Relaxed structures: Ta3Pt

In Ta3Pt, one Pt atom in 8 was replaced by Al, Cu or Pd. All runs used one cell of 32 atoms, in which the atoms and the lattice relaxed.

Al substituting for Pt in Ta3Pt (Pm-3n), 1 in 8, relaxed in r2SCAN:
{"group": "Im-3", "cell": {"a": 10.327}, "sites": [["Al", "2a", 0, 0, 0], ["Pt", "6b", 0, 0, 0.5], ["Pt", "8c", 0.25, 0.25, 0.25], ["Ta", "24g", 0, 0.1274, 0.2443], ["Ta", "24g", 0, 0.3768, 0.2523]]}

Al substituting for Pt in Ta3Pt (Pm-3n), 1 in 8, relaxed in PBEsol:
{"group": "Im-3", "cell": {"a": 10.269}, "sites": [["Al", "2a", 0, 0, 0], ["Pt", "6b", 0, 0, 0.5], ["Pt", "8c", 0.25, 0.25, 0.25], ["Ta", "24g", 0, 0.1272, 0.2451], ["Ta", "24g", 0, 0.3762, 0.2523]]}

Al substituting for Pt in Ta3Pt (Pm-3n), 1 in 8, relaxed in HSE06:
{"group": "Im-3", "cell": {"a": 10.326}, "sites": [["Al", "2a", 0, 0, 0], ["Pt", "6b", 0, 0, 0.5], ["Pt", "8c", 0.25, 0.25, 0.25], ["Ta", "24g", 0, 0.1281, 0.2429], ["Ta", "24g", 0, 0.3777, 0.2524]]}

Cu substituting for Pt in Ta3Pt (Pm-3n), 1 in 8, relaxed in r2SCAN:
{"group": "Im-3", "cell": {"a": 10.31}, "sites": [["Cu", "2a", 0, 0, 0], ["Pt", "6b", 0, 0, 0.5], ["Pt", "8c", 0.25, 0.25, 0.25], ["Ta", "24g", 0, 0.1258, 0.2455], ["Ta", "24g", 0, 0.3757, 0.2518]]}

Cu substituting for Pt in Ta3Pt (Pm-3n), 1 in 8, relaxed in PBEsol:
{"group": "Im-3", "cell": {"a": 10.253}, "sites": [["Cu", "2a", 0, 0, 0], ["Pt", "6b", 0, 0, 0.5], ["Pt", "8c", 0.25, 0.25, 0.25], ["Ta", "24g", 0, 0.1257, 0.2458], ["Ta", "24g", 0, 0.3754, 0.2519]]}

Cu substituting for Pt in Ta3Pt (Pm-3n), 1 in 8, relaxed in HSE06:
{"group": "Im-3", "cell": {"a": 10.309}, "sites": [["Cu", "2a", 0, 0, 0], ["Pt", "6b", 0, 0, 0.5], ["Pt", "8c", 0.25, 0.25, 0.25], ["Ta", "24g", 0, 0.1264, 0.2447], ["Ta", "24g", 0, 0.3764, 0.252]]}

Pd substituting for Pt in Ta3Pt (Pm-3n), 1 in 8, relaxed in r2SCAN:
{"group": "Im-3", "cell": {"a": 10.327}, "sites": [["Pd", "2a", 0, 0, 0], ["Pt", "6b", 0, 0, 0.5], ["Pt", "8c", 0.25, 0.25, 0.25], ["Ta", "24g", 0, 0.1251, 0.2502], ["Ta", "24g", 0, 0.375, 0.2502]]}

Pd substituting for Pt in Ta3Pt (Pm-3n), 1 in 8, relaxed in PBEsol:
{"group": "Im-3", "cell": {"a": 10.27}, "sites": [["Pd", "2a", 0, 0, 0], ["Pt", "6b", 0, 0, 0.5], ["Pt", "8c", 0.25, 0.25, 0.25], ["Ta", "24g", 0, 0.1252, 0.2501], ["Ta", "24g", 0, 0.3749, 0.2502]]}

Pd substituting for Pt in Ta3Pt (Pm-3n), 1 in 8, relaxed in HSE06:
{"group": "Im-3", "cell": {"a": 10.323}, "sites": [["Pd", "2a", 0, 0, 0], ["Pt", "6b", 0, 0, 0.5], ["Pt", "8c", 0.25, 0.25, 0.25], ["Ta", "24g", 0, 0.125, 0.2504], ["Ta", "24g", 0, 0.375, 0.2502]]}
